GaAl4As2Sb3 (I-4m2)

The starting structure is that of AlSb (F-43m), with 2/5 of the Sb replaced by As and 1/5 of the Al replaced by Ga in one ordered arrangement.

HSE06: hybrid DFT (our DFT code), gave the structure
r2SCAN: meta-GGA DFT (our DFT code), relaxed for itself
r2SCAN+SOC: meta-GGA DFT (our DFT code), at the HSE06 geometry

Computing times, on virtual CPUs of a shared AMD EPYC server
Method | k-points | One run
HSE06 (our DFT code) | 6×6×6 | 1.7 min on 8 CPUs
HSE06 (VASP) | 4×4×4 | not given
r2SCAN (our DFT code) | 6×6×6 | 93 s on 1 CPU
r2SCAN-L (VASP) | 6×6×6 | not given
r2SCAN+SOC (our DFT code) | 6×6×6 | 2 min on 2 CPUs
HISS (our DFT code) | 4×4×4 | 2.1 min on 2 CPUs
One run is the wall time to compute the 10-atom cell from scratch, at fixed geometry with those k-points, plus any analysis of its bands, orbitals and charges, which differs between methods. Semilocal runs correct the energies, forces and stresses of HSE06 (VASP) and HISS (our DFT code) for a coarse k-mesh, and a single run's time leaves them out.

data_GaAl4As2Sb3
_symmetry_space_group_name_H-M 'I-4m2'
_symmetry_Int_Tables_number 119
_cell_length_a 4.229
_cell_length_b 4.229
_cell_length_c 29.844
_cell_angle_alpha 90
_cell_angle_beta 90
_cell_angle_gamma 90
loop_
_atom_site_label
_atom_site_fract_x
_atom_site_fract_y
_atom_site_fract_z
Al1 0 0 0.3031
Al2 0 0 0.0909
Ga1 0 0 0.5
As1 0.5 0 0.0458
Sb1 0.5 0 0.25
Sb2 0 0.5 0.1439

Ga has 4 As at 2.52 Å.

Band gap (eV): HSE06 gives 1.58, r2SCAN gives 1.23, r2SCAN+SOC gives 1.06
Formation energy (eV/atom): HSE06 gives −0.359, r2SCAN gives −0.346
Volume per atom (Å³): HSE06 gives 26.69, r2SCAN gives 26.71
Harmonic-mean hole mass (m_e): r2SCAN gives 0.20, r2SCAN+SOC gives 0.18

In HSE06 the gap is nearly direct; the valence edge is mainly Sb p. The machine-learned potential PET-OMat-S+D3(BJ) disagrees on the formation energy, giving −0.150 eV/atom. PBEsol in our DFT code disagrees on the formation energy, giving −0.193 eV/atom.

At 0 K, PBEsol in our DFT code finds no imaginary vibration at the zone centre.